Relaxed structures: In2AlP3

Films of In2AlP3 with (010) faces were cut to different thicknesses. Each has the bulk's composition, and bare surfaces. Indices refer to the conventional cell of the ordered crystal (Cc). On the hexagonal axes of the simpler crystal in which Al and In aren't told apart, (010) is of the type {10-10}. The in-plane lattice was held at the bulk's, and all atoms relaxed.

In2AlP3 (Cc), relaxed in r2SCAN (VASP):
{"group": "Cc", "cell": {"a": 12.177, "b": 7.03, "c": 7.796, "beta": 121.21}, "sites": [["Al", "4a", 0.4166, 0.421, 0.5002], ["In", "4a", 0.0833, 0.4135, 0.4927], ["In", "4a", 0.2498, 0.0858, 0.0074], ["P", "4a", 0.0292, 0.0713, 0.3616], ["P", "4a", 0.2178, 0.4229, 0.8737], ["P", "4a", 0.3783, 0.1007, 0.3895]]}

In2AlP3 (Cc), relaxed in LDA (CP2K):
{"group": "Cc", "cell": {"a": 12.048, "b": 6.955, "c": 7.726, "beta": 121.21}, "sites": [["Al", "4a", 0.4169, 0.421, 0.5004], ["In", "4a", 0.0832, 0.4133, 0.4926], ["In", "4a", 0.2499, 0.0857, 0.0079], ["P", "4a", 0.0293, 0.0713, 0.3614], ["P", "4a", 0.2175, 0.4227, 0.8732], ["P", "4a", 0.3782, 0.1002, 0.3895]]}

The (010) surface of In2AlP3 (Cc), 3.5 Å film, relaxed in r2SCAN (VASP):
12
Lattice="10.5197 -0.0006 0 -1.1006 7.7184 0 0 0 14.397" pbc="T T F"
P 0.277 7.634 6.221
P 7.584 4.99 6.252
P 4.672 2.485 6.659
In 8.48 7.176 7.038
In 2.275 2.043 7.149
Al 5.459 4.615 7.051
In 1.725 5.902 7.248
Al 6.009 0.756 7.346
In 9.03 3.317 7.359
P 4.121 6.344 7.738
P 8.135 1.131 8.145
P 0.828 3.774 8.176

The (010) surface of In2AlP3 (Cc), 3.5 Å film, relaxed in PBEsol (VASP):
12
Lattice="10.481 0.0001 0 -1.096 7.6975 0 0 0 14.397" pbc="T T F"
P 7.561 4.982 6.226
P 0.28 7.604 6.204
P 4.651 2.477 6.578
In 8.449 7.161 7.042
In 2.268 2.035 7.135
Al 5.434 4.606 7.055
Al 5.982 0.758 7.342
In 1.72 5.884 7.262
In 8.997 3.313 7.355
P 4.103 6.326 7.819
P 8.11 1.133 8.171
P 0.828 3.756 8.193

The (010) surface of In2AlP3 (Cc), 3.5 Å film, relaxed in LDA (CP2K):
12
Lattice="10.4109 -0.0081 0 -1.0947 7.6487 0 0 0 14.397" pbc="T T F"
P 7.501 4.945 6.234
P 0.272 7.556 6.202
P 4.622 2.457 6.588
In 8.388 7.11 7.046
In 2.251 2.02 7.14
Al 5.395 4.57 7.063
Al 5.942 0.745 7.334
In 1.704 5.844 7.257
In 8.935 3.286 7.351
P 4.074 6.282 7.809
P 8.048 1.12 8.163
P 0.819 3.731 8.195

The (010) surface of In2AlP3 (Cc), 7.0 Å film, relaxed in r2SCAN (VASP):
24
Lattice="10.5197 -0.0006 0 -1.1006 7.7184 0 0 0 17.9005" pbc="T T F"
P 1.285 0.045 6.221
P 7.443 5.123 6.355
P 4.614 2.558 6.528
In 8.963 3.388 7.139
In 1.695 6.034 7.083
Al 5.899 0.816 7.227
In 2.436 1.84 7.6
Al 5.609 4.396 7.643
In 8.727 6.925 7.591
P 8.119 1.129 7.796
P 4.104 6.356 7.764
P 0.801 3.838 7.933
P 6.061 3.838 9.968
P 2.859 1.129 10.104
P 9.364 6.355 10.136
In 7.696 1.839 10.301
Al 0.349 4.397 10.257
In 3.467 6.925 10.31
Al 0.639 0.816 10.674
In 3.703 3.388 10.761
In 6.955 6.034 10.817
P 9.874 2.558 11.373
P 2.183 5.123 11.546
P 6.545 0.045 11.68

The (010) surface of In2AlP3 (Cc), 7.0 Å film, relaxed in PBEsol (VASP):
24
Lattice="10.481 0.0001 0 -1.096 7.6975 0 0 0 17.9005" pbc="T T F"
P 1.277 0.049 6.217
P 7.413 5.121 6.34
P 4.586 2.563 6.489
In 1.681 6.026 7.116
In 8.92 3.39 7.163
Al 5.864 0.83 7.26
In 2.438 1.825 7.607
In 8.706 6.897 7.604
Al 5.596 4.37 7.653
P 8.102 1.122 7.808
P 4.092 6.33 7.778
P 0.804 3.815 7.931
P 6.044 3.815 9.969
P 2.861 1.122 10.092
P 9.332 6.33 10.122
Al 0.356 4.37 10.248
In 7.679 1.825 10.293
In 3.466 6.897 10.296
Al 0.623 0.83 10.64
In 3.679 3.39 10.738
In 6.921 6.026 10.785
P 9.827 2.563 11.411
P 2.173 5.121 11.56
P 6.517 0.049 11.684

The (010) surface of In2AlP3 (Cc), 7.0 Å film, relaxed in LDA (CP2K):
24
Lattice="10.4109 -0.0081 0 -1.0947 7.6487 0 0 0 17.9005" pbc="T T F"
P 1.261 0.056 6.245
P 7.357 5.084 6.363
P 4.555 2.54 6.518
In 1.667 5.984 7.111
Al 5.829 0.811 7.25
In 8.864 3.358 7.158
In 2.418 1.816 7.631
In 8.64 6.844 7.629
Al 5.554 4.339 7.661
P 8.045 1.106 7.806
P 4.063 6.284 7.775
P 0.796 3.794 7.942
P 6.001 3.79 9.958
P 2.839 1.11 10.094
P 9.268 6.28 10.125
Al 0.348 4.343 10.24
In 7.624 1.812 10.269
In 3.435 6.848 10.271
Al 0.624 0.815 10.651
In 3.658 3.362 10.743
In 6.872 5.98 10.79
P 9.761 2.536 11.383
P 2.151 5.088 11.537
P 6.466 0.052 11.656

The (010) surface of In2AlP3 (Cc), 10.5 Å film, relaxed in r2SCAN (VASP):
36
Lattice="10.5197 -0.0006 0 -1.1006 7.7184 0 0 0 21.4041" pbc="T T F"
P 1.256 0.078 6.233
P 7.413 5.177 6.352
P 4.578 2.586 6.536
In 8.929 3.426 7.079
In 1.655 6.057 7.068
Al 5.877 0.852 7.2
Al 5.589 4.42 7.645
In 8.724 6.938 7.639
P 8.114 1.151 7.748
In 2.419 1.847 7.651
P 4.085 6.379 7.713
P 0.768 3.841 7.907
P 6.038 3.897 9.948
P 2.825 1.157 10.112
P 9.347 6.374 10.127
In 7.673 1.935 10.178
Al 0.28 4.437 10.187
In 3.422 6.978 10.186
Al 0.83 0.578 11.217
In 3.973 3.119 11.218
In 7.123 5.794 11.226
P 9.897 2.515 11.277
P 2.274 5.017 11.292
P 6.588 0.038 11.456
P 0.218 7.7 13.497
P 4.635 2.52 13.691
P 7.564 5.011 13.656
Al 6.139 0.561 13.759
In 9.274 3.079 13.765
In 1.869 5.706 13.753
Al 5.327 4.712 14.204
In 2.206 2.198 14.336
In 8.379 7.285 14.325
P 4.028 6.446 14.868
P 7.963 1.317 15.052
P 0.706 3.937 15.171

The (010) surface of In2AlP3 (Cc), 10.5 Å film, relaxed in PBEsol (VASP):
36
Lattice="10.481 0.0001 0 -1.096 7.6975 0 0 0 21.4041" pbc="T T F"
P 1.247 0.083 6.235
P 7.382 5.177 6.347
P 4.548 2.593 6.506
In 8.886 3.433 7.12
In 1.642 6.054 7.11
Al 5.842 0.867 7.24
In 2.417 1.837 7.657
Al 5.574 4.397 7.659
P 4.073 6.356 7.729
In 8.7 6.915 7.653
P 8.095 1.147 7.762
P 0.772 3.824 7.915
P 6.018 3.876 9.956
P 2.822 1.152 10.102
P 9.31 6.352 10.12
In 7.648 1.922 10.179
Al 0.282 4.419 10.189
In 3.413 6.95 10.183
Al 0.83 0.57 11.215
In 3.961 3.102 11.221
In 7.1 5.771 11.225
P 9.858 2.503 11.285
P 2.274 5.001 11.302
P 6.566 0.028 11.448
P 0.224 7.673 13.489
P 7.547 4.996 13.642
Al 6.122 0.548 13.745
P 4.621 2.507 13.675
In 1.869 5.686 13.747
In 9.248 3.066 13.752
Al 5.294 4.716 14.164
In 2.19 2.205 14.294
In 8.338 7.282 14.284
P 4 6.441 14.898
P 7.93 1.328 15.058
P 0.699 3.932 15.17

The (010) surface of In2AlP3 (Cc), 10.5 Å film, relaxed in LDA (CP2K):
36
Lattice="10.4109 -0.0081 0 -1.0947 7.6487 0 0 0 21.4041" pbc="T T F"
P 1.233 0.087 6.271
P 7.326 5.136 6.385
P 4.522 2.57 6.549
In 8.829 3.396 7.131
In 1.626 6.01 7.121
Al 5.808 0.848 7.246
In 2.399 1.826 7.687
Al 5.531 4.366 7.684
P 4.043 6.309 7.744
In 8.636 6.862 7.687
P 8.038 1.127 7.779
P 0.764 3.799 7.938
P 5.972 3.854 9.964
P 2.801 1.144 10.114
P 9.245 6.303 10.134
In 7.591 1.913 10.174
Al 0.275 4.393 10.192
In 3.384 6.907 10.178
Al 0.822 0.569 11.212
In 3.931 3.083 11.226
In 7.044 5.737 11.23
P 9.793 2.479 11.27
P 2.253 4.968 11.29
P 6.519 0.03 11.441
P 0.217 7.624 13.466
P 7.491 4.952 13.626
Al 6.079 0.542 13.72
P 4.59 2.485 13.66
In 9.183 3.037 13.717
In 1.852 5.651 13.717
Al 5.26 4.672 14.158
In 2.174 2.186 14.284
In 8.282 7.22 14.273
P 3.975 6.394 14.855
P 7.873 1.312 15.019
P 0.685 3.911 15.133
